Relaxed structures: LaCoIrGe2

In LaCoIrGe2, every La atom was replaced by Y, Ce or Lu. Each began in the structure of LaCoIrGe2, and the atoms and the lattice relaxed within its symmetry.

LaCoIrGe2 (I-4m2), relaxed in PBEsol (our DFT code):
{"group": "I-4m2", "cell": {"a": 4.078, "c": 10.529}, "sites": [["Co", "2c", 0, 0.5, 0.25], ["Ge", "4e", 0, 0, 0.3717], ["Ir", "2d", 0, 0.5, 0.75], ["La", "2a", 0, 0, 0]]}

LaCoIrGe2 (I-4m2), relaxed in r2SCAN-L (VASP):
{"group": "I-4m2", "cell": {"a": 4.125, "c": 10.629}, "sites": [["Co", "2c", 0, 0.5, 0.25], ["Ge", "4e", 0, 0, 0.3711], ["Ir", "2d", 0, 0.5, 0.75], ["La", "2a", 0, 0, 0]]}

LaCoIrGe2 (I-4m2), relaxed in HISS (our DFT code):
{"group": "I-4m2", "cell": {"a": 4.117, "c": 10.402}, "sites": [["Co", "2c", 0, 0.5, 0.25], ["Ge", "4e", 0, 0, 0.369], ["Ir", "2d", 0, 0.5, 0.75], ["La", "2a", 0, 0, 0]]}

LaCoIrGe2 (I-4m2), relaxed in vdW-DF2 (SIESTA):
{"group": "I-4m2", "cell": {"a": 4.284, "c": 10.905}, "sites": [["Co", "2c", 0, 0.5, 0.25], ["Ge", "4e", 0, 0, 0.3693], ["Ir", "2d", 0, 0.5, 0.75], ["La", "2a", 0, 0, 0]]}

YCoIrGe2 (I-4m2), relaxed in r2SCAN (our DFT code):
{"group": "I-4m2", "cell": {"a": 4.027, "c": 10.256}, "sites": [["Co", "2c", 0, 0.5, 0.25], ["Ge", "4e", 0, 0, 0.3766], ["Ir", "2d", 0, 0.5, 0.75], ["Y", "2a", 0, 0, 0]]}

YCoIrGe2 (I-4m2), relaxed in r2SCAN-L (VASP):
{"group": "I-4m2", "cell": {"a": 4.04, "c": 10.3}, "sites": [["Co", "2c", 0, 0.5, 0.25], ["Ge", "4e", 0, 0, 0.3775], ["Ir", "2d", 0, 0.5, 0.75], ["Y", "2a", 0, 0, 0]]}

YCoIrGe2 (I-4m2), relaxed in HISS (our DFT code):
{"group": "I-4m2", "cell": {"a": 4.029, "c": 10.085}, "sites": [["Co", "2c", 0, 0.5, 0.25], ["Ge", "4e", 0, 0, 0.3752], ["Ir", "2d", 0, 0.5, 0.75], ["Y", "2a", 0, 0, 0]]}

LuCoIrGe2 (I-4m2), relaxed in r2SCAN-L (VASP):
{"group": "I-4m2", "cell": {"a": 4.012, "c": 10.21}, "sites": [["Co", "2c", 0, 0.5, 0.25], ["Ge", "4e", 0, 0, 0.3793], ["Ir", "2d", 0, 0.5, 0.75], ["Lu", "2a", 0, 0, 0]]}

LuCoIrGe2 (I-4m2), relaxed in HSE06 (our DFT code):
{"group": "I-4m2", "cell": {"a": 4.005, "c": 10.116}, "sites": [["Co", "2c", 0, 0.5, 0.25], ["Ge", "4e", 0, 0, 0.3773], ["Ir", "2d", 0, 0.5, 0.75], ["Lu", "2a", 0, 0, 0]]}

LuCoIrGe2 (I-4m2), relaxed in HISS (our DFT code):
{"group": "I-4m2", "cell": {"a": 4.004, "c": 10.007}, "sites": [["Co", "2c", 0, 0.5, 0.25], ["Ge", "4e", 0, 0, 0.3768], ["Ir", "2d", 0, 0.5, 0.75], ["Lu", "2a", 0, 0, 0]]}

LuCoIrGe2 (I-4m2), relaxed in vdW-DF2 (SIESTA):
{"group": "I-4m2", "cell": {"a": 4.158, "c": 10.436}, "sites": [["Co", "2c", 0, 0.5, 0.25], ["Ge", "4e", 0, 0, 0.3785], ["Ir", "2d", 0, 0.5, 0.75], ["Lu", "2a", 0, 0, 0]]}

LuCoIrGe2 (I-4m2), held on the lattice of LaCoIrGe2, relaxed in PBEsol (our DFT code):
{"group": "I-4m2", "cell": {"a": 4.078, "c": 10.529}, "sites": [["Co", "2c", 0, 0.5, 0.25], ["Ge", "4e", 0, 0, 0.3758], ["Ir", "2d", 0, 0.5, 0.75], ["Lu", "2a", 0, 0, 0]]}

LuCoIrGe2 (I-4m2), held on the lattice of LaCoIrGe2, relaxed in r2SCAN (our DFT code):
{"group": "I-4m2", "cell": {"a": 4.11, "c": 10.632}, "sites": [["Co", "2c", 0, 0.5, 0.25], ["Ge", "4e", 0, 0, 0.3745], ["Ir", "2d", 0, 0.5, 0.75], ["Lu", "2a", 0, 0, 0]]}

LuCoIrGe2 (I-4m2), held on the lattice of LaCoIrGe2, relaxed in r2SCAN-L (VASP):
{"group": "I-4m2", "cell": {"a": 4.125, "c": 10.631}, "sites": [["Co", "2c", 0, 0.5, 0.25], ["Ge", "4e", 0, 0, 0.3756], ["Ir", "2d", 0, 0.5, 0.75], ["Lu", "2a", 0, 0, 0]]}

LuCoIrGe2 (I-4m2), held on the lattice of LaCoIrGe2, relaxed in HISS (our DFT code):
{"group": "I-4m2", "cell": {"a": 4.117, "c": 10.402}, "sites": [["Co", "2c", 0, 0.5, 0.25], ["Ge", "4e", 0, 0, 0.3733], ["Ir", "2d", 0, 0.5, 0.75], ["Lu", "2a", 0, 0, 0]]}
